Relaxed structures: CsKZn2As2

In CsKZn2As2, every As atom was replaced by P, Sb or Bi. Each began in the structure of CsKZn2As2, and the atoms and the lattice relaxed within its symmetry.

CsKZn2As2 (P-3m1), relaxed in PBEsol+D3 (GPAW):
{"group": "P-3m1", "cell": {"a": 4.182, "c": 10.865}, "sites": [["As", "2d", "1/3", "2/3", 0.7333], ["Cs", "1a", 0, 0, 0], ["K", "1b", 0, 0, 0.5], ["Zn", "2d", "1/3", "2/3", 0.2683]]}

CsKZn2As2 (P-3m1), relaxed in B1WC (VASP):
{"group": "P-3m1", "cell": {"a": 4.202, "c": 10.895}, "sites": [["As", "2d", "1/3", "2/3", 0.7345], ["Cs", "1a", 0, 0, 0], ["K", "1b", 0, 0, 0.5], ["Zn", "2d", "1/3", "2/3", 0.2671]]}

CsKZn2As2 (P-3m1), relaxed in HSE06 (VASP):
{"group": "P-3m1", "cell": {"a": 4.267, "c": 11.139}, "sites": [["As", "2d", "1/3", "2/3", 0.734], ["Cs", "1a", 0, 0, 0], ["K", "1b", 0, 0, 0.5], ["Zn", "2d", "1/3", "2/3", 0.2675]]}

CsKZn2As2 (P-3m1), relaxed in BLYP (SIESTA):
{"group": "P-3m1", "cell": {"a": 4.369, "c": 11.116}, "sites": [["As", "2d", "1/3", "2/3", 0.7347], ["Cs", "1a", 0, 0, 0], ["K", "1b", 0, 0, 0.5], ["Zn", "2d", "1/3", "2/3", 0.2712]]}

CsKZn2P2 (P-3m1), relaxed in PBEsol (VASP):
{"group": "P-3m1", "cell": {"a": 4.057, "c": 10.758}, "sites": [["Cs", "1a", 0, 0, 0], ["K", "1b", 0, 0, 0.5], ["P", "2d", "1/3", "2/3", 0.7341], ["Zn", "2d", "1/3", "2/3", 0.2668]]}

CsKZn2P2 (P-3m1), relaxed in PBEsol+D3 (GPAW):
{"group": "P-3m1", "cell": {"a": 4.027, "c": 10.737}, "sites": [["Cs", "1a", 0, 0, 0], ["K", "1b", 0, 0, 0.5], ["P", "2d", "1/3", "2/3", 0.7332], ["Zn", "2d", "1/3", "2/3", 0.2674]]}

CsKZn2P2 (P-3m1), relaxed in r2SCAN (GPAW):
{"group": "P-3m1", "cell": {"a": 4.072, "c": 10.921}, "sites": [["Cs", "1a", 0, 0, 0], ["K", "1b", 0, 0, 0.5], ["P", "2d", "1/3", "2/3", 0.7321], ["Zn", "2d", "1/3", "2/3", 0.2687]]}

CsKZn2P2 (P-3m1), relaxed in HSE06 (VASP):
{"group": "P-3m1", "cell": {"a": 4.11, "c": 10.95}, "sites": [["Cs", "1a", 0, 0, 0], ["K", "1b", 0, 0, 0.5], ["P", "2d", "1/3", "2/3", 0.7337], ["Zn", "2d", "1/3", "2/3", 0.2674]]}

CsKZn2Sb2 (P-3m1), relaxed in PBEsol+D3 (GPAW):
{"group": "P-3m1", "cell": {"a": 4.485, "c": 11.079}, "sites": [["Cs", "1a", 0, 0, 0], ["K", "1b", 0, 0, 0.5], ["Sb", "2d", "1/3", "2/3", 0.7332], ["Zn", "2d", "1/3", "2/3", 0.2709]]}

CsKZn2Sb2 (P-3m1), relaxed in HSE06 (VASP):
{"group": "P-3m1", "cell": {"a": 4.572, "c": 11.407}, "sites": [["Cs", "1a", 0, 0, 0], ["K", "1b", 0, 0, 0.5], ["Sb", "2d", "1/3", "2/3", 0.7341], ["Zn", "2d", "1/3", "2/3", 0.2692]]}

CsKZn2Bi2 (P-3m1), relaxed in PBEsol+D3 (GPAW):
{"group": "P-3m1", "cell": {"a": 4.642, "c": 11.151}, "sites": [["Bi", "2d", "1/3", "2/3", 0.7336], ["Cs", "1a", 0, 0, 0], ["K", "1b", 0, 0, 0.5], ["Zn", "2d", "1/3", "2/3", 0.2739]]}

CsKZn2Bi2 (P-3m1), relaxed in r2SCAN (GPAW):
{"group": "P-3m1", "cell": {"a": 4.692, "c": 11.434}, "sites": [["Bi", "2d", "1/3", "2/3", 0.7335], ["Cs", "1a", 0, 0, 0], ["K", "1b", 0, 0, 0.5], ["Zn", "2d", "1/3", "2/3", 0.2726]]}

CsKZn2Bi2 (P-3m1), relaxed in B1WC (VASP):
{"group": "P-3m1", "cell": {"a": 4.655, "c": 11.281}, "sites": [["Bi", "2d", "1/3", "2/3", 0.7347], ["Cs", "1a", 0, 0, 0], ["K", "1b", 0, 0, 0.5], ["Zn", "2d", "1/3", "2/3", 0.2716]]}

CsKZn2Bi2 (P-3m1), relaxed in HSE06 (VASP):
{"group": "P-3m1", "cell": {"a": 4.686, "c": 11.517}, "sites": [["Bi", "2d", "1/3", "2/3", 0.7368], ["Cs", "1a", 0, 0, 0], ["K", "1b", 0, 0, 0.5], ["Zn", "2d", "1/3", "2/3", 0.2728]]}

CsKZn2Bi2 (P-3m1), relaxed in BLYP (SIESTA):
{"group": "P-3m1", "cell": {"a": 4.835, "c": 11.499}, "sites": [["Bi", "2d", "1/3", "2/3", 0.7364], ["Cs", "1a", 0, 0, 0], ["K", "1b", 0, 0, 0.5], ["Zn", "2d", "1/3", "2/3", 0.2805]]}

CsKZn2P2 (P-3m1), held on the lattice of CsKZn2As2, relaxed in PBEsol (VASP):
{"group": "P-3m1", "cell": {"a": 4.213, "c": 10.869}, "sites": [["Cs", "1a", 0, 0, 0], ["K", "1b", 0, 0, 0.5], ["P", "2d", "1/3", "2/3", 0.7346], ["Zn", "2d", "1/3", "2/3", 0.2666]]}

CsKZn2P2 (P-3m1), held on the lattice of CsKZn2As2, relaxed in PBEsol+D3 (GPAW):
{"group": "P-3m1", "cell": {"a": 4.182, "c": 10.865}, "sites": [["Cs", "1a", 0, 0, 0], ["K", "1b", 0, 0, 0.5], ["P", "2d", "1/3", "2/3", 0.7335], ["Zn", "2d", "1/3", "2/3", 0.2676]]}

CsKZn2P2 (P-3m1), held on the lattice of CsKZn2As2, relaxed in r2SCAN (GPAW):
{"group": "P-3m1", "cell": {"a": 4.221, "c": 11.033}, "sites": [["Cs", "1a", 0, 0, 0], ["K", "1b", 0, 0, 0.5], ["P", "2d", "1/3", "2/3", 0.7322], ["Zn", "2d", "1/3", "2/3", 0.2689]]}

CsKZn2P2 (P-3m1), held on the lattice of CsKZn2As2, relaxed in HSE06 (VASP):
{"group": "P-3m1", "cell": {"a": 4.267, "c": 11.137}, "sites": [["Cs", "1a", 0, 0, 0], ["K", "1b", 0, 0, 0.5], ["P", "2d", "1/3", "2/3", 0.7339], ["Zn", "2d", "1/3", "2/3", 0.2675]]}
